Computed properties of Ti3SnO4 (Imm2)

The starting structure is that of TiO (P-6m2), with 1/4 of the Ti replaced by Sn in one ordered arrangement.

How was it computed?
GPAW relaxed the cell in PBEsol, with GPAW's PBE PAW data sets, plane waves to 800 eV, Gaussian smearing of 0.1 eV.

Computing times, on virtual CPUs of a shared server
Method | k-points | One run
PBEsol (GPAW) | 13×13×13 | 16 min on 8 CPUs
r2SCAN (VASP) | 13×13×13 | not given
One run is the wall time to compute the 8-atom cell from scratch, at fixed geometry with those k-points, plus any analysis of its bands, orbitals and charges, which differs between methods.

A machine-learned potential finds that this structure, once disturbed, distorts and gains at least 118 meV per atom. The density of states is a broadened average over interpolated bands, and can be 20% or more from the value at the Fermi level itself.

Where are the atoms?
The crystal is orthorhombic (Imm2). Its primitive cell in POSCAR format:
Ti3SnO4
1.0
-2.8034 0 0
0 0 -5.2151
1.4017 -6.1915 -2.6076
O Ti Sn
4 3 1
Direct
0.8652 0.0911 0.7304
0.3338 0.621 0.6676
0.1348 0.8215 0.2696
0.6662 0.2886 0.3324
0.5 0.9553 0
0.2614 0.0381 0.5228
0.7386 0.5608 0.4772
0 0.457 0

What does the calculation predict?
Property | PBEsol
Formation energy (eV/atom) | −2.191
Volume per atom (Å³) | 11.31
Density of states at E_F (states/eV per atom) | 0.45

It has no band gap in PBEsol, and the states at the Fermi level are mainly Ti d. The tight-binding model GFN1-xTB disagrees on the density of states at E_F, giving 1.27 states/eV per atom. The machine-learned potential SevenNet-l3i5 has no result, as it relaxes the crystal to another structure.